Computed properties of RuNi4Si5 (Cmmm)

This crystal was modelled from RuCo4Al5 (Cmmm; itself made from CoAl by substitution) by replacing Al by Si, then replacing Co by Ni.

PBEsol: plane-wave DFT (VASP), gave the structure
PET-OMat-S: machine-learned potential, relaxed for itself

Computing times, on virtual CPUs of a shared Intel Xeon server
Method | k-points | One run
PBEsol (VASP) | 10×7×7 | not given
MVS (VASP) | 10×7×7 | not given
r2SCAN (GPAW) | 10×7×7 | 28 min on 8 CPUs
PET-OMat-S | n/a | under 1 s on 1 CPU
One run is the wall time to compute the 10-atom cell from scratch, at fixed geometry with those k-points, plus any analysis of its bands, orbitals and charges, which differs between methods.

A machine-learned potential finds that this structure, once disturbed, distorts and gains at least 75 meV per atom. The properties listed below are for a state with no moment on Ni. The density of states is a broadened average over interpolated bands, and can be 20% or more from the value at the Fermi level itself.

data_RuNi4Si5
_symmetry_space_group_name_H-M 'Cmmm'
_symmetry_Int_Tables_number 65
_cell_length_a 3.988
_cell_length_b 19.773
_cell_length_c 2.876
_cell_angle_alpha 90
_cell_angle_beta 90
_cell_angle_gamma 90
loop_
_atom_site_label
_atom_site_fract_x
_atom_site_fract_y
_atom_site_fract_z
Si1 0 0.302 0
Si2 0 0.1052 0
Si3 0 0.5 0
Ni1 0 0.3989 0.5
Ni2 0 0.2053 0.5
Ru1 0 0 0.5

At 0 K, PET-OMat-S finds it unstable against strain.

Property | Method and value
Formation energy (eV/atom) | PBEsol gives −0.434, PET-OMat-S gives −0.324
Volume per atom (Å³) | PBEsol gives 11.34, PET-OMat-S gives 11.58
Density of states at E_F (states/eV per atom) | PBEsol gives 0.35

It has no band gap in PBEsol.